Relaxed structures: AlP

One point defect at a time was put into AlP: Al vacancy; Al-on-P antisite; H interstitial. The perfect cell has 36 atoms. Its lattice was held, and the atoms relaxed.

A neutral Al vacancy in AlP (P63mc), 36-atom cell, spin-polarized, relaxed in PBEsol (GPAW):
{"group": "R3m", "cell": {"a": 11.597, "c": 19.04}, "sites": [["Al", "3a", 0, 0, 0.2216], ["Al", "3a", 0, 0, 0.5562], ["Al", "9b", 0.2203, 0.1102, 0.0533], ["Al", "9b", 0.2214, 0.1107, 0.7249], ["Al", "9b", 0.2219, 0.1109, 0.3889], ["Al", "18c", 0.0003, 0.3304, 0.8889], ["P", "3a", 0, 0, 0.0094], ["P", "3a", 0, 0, 0.3466], ["P", "3a", 0, 0, 0.6808], ["P", "9b", 0.2143, 0.1072, 0.8493], ["P", "9b", 0.2216, 0.1108, 0.1794], ["P", "9b", 0.222, 0.111, 0.5138], ["P", "18c", 0.0009, 0.3333, 0.3474]]}

A neutral Al-on-P antisite in AlP (P63mc), 36-atom cell, spin-polarized, relaxed in PBEsol (GPAW):
{"group": "R3m", "cell": {"a": 11.597, "c": 19.04}, "sites": [["Al", "3a", 0, 0, 0.0072], ["Al", "3a", 0, 0, 0.2239], ["Al", "3a", 0, 0, 0.554], ["Al", "3a", 0, 0, 0.8785], ["Al", "9b", 0.2169, 0.4338, 0.7304], ["Al", "9b", 0.2214, 0.4428, 0.3854], ["Al", "9b", 0.2219, 0.4438, 0.0562], ["Al", "18c", 0.0043, 0.3345, 0.5558], ["P", "3a", 0, 0, 0.3487], ["P", "3a", 0, 0, 0.6787], ["P", "9b", 0.2208, 0.4416, 0.5085], ["P", "9b", 0.221, 0.4421, 0.8529], ["P", "9b", 0.2215, 0.443, 0.181], ["P", "18c", 0.0001, 0.3312, 0.0135]]}

A neutral H interstitial in AlP (P63mc), 36-atom cell, relaxed in PBEsol (GPAW):
37
Lattice="0 6.6955 6.3467 -5.7985 3.3478 -6.3467 -5.7985 -3.3478 6.3467" pbc="T T T"
P -7.72 2.205 -3.97
P -3.877 2.205 -3.97
P -5.798 5.559 -3.982
P -5.798 1.046 -0.784
P -9.659 1.086 -0.786
P -1.938 1.086 -0.786
P -7.731 4.436 -0.793
P -3.865 4.436 -0.793
P -5.798 7.782 -0.798
Al -7.715 2.201 -0.031
Al -3.882 2.201 -0.031
Al -5.798 5.554 -0.005
P -7.791 2.224 2.343
P -3.806 2.223 2.343
P -9.663 5.546 2.38
P -5.798 5.538 2.375
P -1.934 5.545 2.38
H -5.801 -0.035 2.597
Al -7.743 4.431 3.143
Al -3.854 4.43 3.143
Al -9.685 1.08 3.184
Al -1.912 1.08 3.184
Al -5.798 7.765 3.175
Al -5.799 1.618 3.351
P -7.761 4.416 5.508
P -3.836 4.416 5.508
P -5.798 1.112 5.616
Al -5.798 5.465 6.244
Al -5.798 -1.156 6.328
Al -9.666 5.548 6.341
Al -1.931 5.548 6.341
Al -7.743 2.222 6.364
Al -3.854 2.222 6.364
P -5.798 5.196 8.598
Al -5.798 1.091 9.518
Al -7.797 4.389 9.542
Al -3.8 4.39 9.543
